Computed properties of Ba3Sr3SnGeO2 (R-3m)

Ba3Sr3SnGeO2 was derived from Ba3SnO (Pm-3m) by making a 1 + 1 superlattice of Ba and Sr (111) planes, then replacing 50% of the Sn by Ge in an ordered pattern.

Method
The geometry is from r2SCAN (VASP, 520 eV cutoff) under symmetry constraints. Values from PBEsol (GPAW), the machine-learned potential MACE-MPA-0 and LAK (VASP) follow a separate relaxation.

Computing times, on virtual CPUs of a shared Intel Xeon server
Method | k-points | One run
r2SCAN (VASP) | 5×5×5 | not given
PBEsol (GPAW) | 5×5×5 | 4.1 min on 4 CPUs
LAK (VASP) | 5×5×5 | not given
OFR2 (VASP) | 5×5×5 | not given
MACE-MPA-0 | n/a | under 1 s on 1 CPU
One run is the wall time to compute the 10-atom cell from scratch, at fixed geometry with those k-points, plus any analysis of its bands, orbitals and charges, which differs between methods.

A machine-learned potential finds that this structure, once disturbed, distorts and gains at least 13 meV per atom.

Structure
data_Ba3Sr3SnGeO2
_symmetry_space_group_name_H-M 'R-3m'
_symmetry_Int_Tables_number 166
_cell_length_a 7.449
_cell_length_b 7.449
_cell_length_c 18.226
_cell_angle_alpha 90
_cell_angle_beta 90
_cell_angle_gamma 120
loop_
_atom_site_label
_atom_site_fract_x
_atom_site_fract_y
_atom_site_fract_z
O1 0 0 0.2581
Ge1 0 0 0
Sn1 0 0 0.5
Sr1 0 0.5 0
Ba1 0 0.5 0.5

Properties
Property | r2SCAN | PBEsol | MACE-MPA-0 | LAK
Formation energy (eV/atom) | −1.593 | −1.434 | −1.433 | −1.513
Volume per atom (Å³) | 29.19 | 28.44 | 29.53 | 30.18
Bulk modulus (GPa) | 45 | 45 | 45 | n/a
Shear modulus (GPa) | 33 | 33 | 30 | n/a
Debye temperature from elasticity (K) | 273 | 272 | 260 | n/a

It has no band gap in r2SCAN. The hybrid HSE06 in the program VASP has no result, as it failed a test of convergence. Hartree-Fock in the program VASP has no result, as it failed a test of convergence.

Stability
At 0 K, PBEsol finds it unstable, with imaginary vibration at the zone centre (down to 37i cm⁻¹).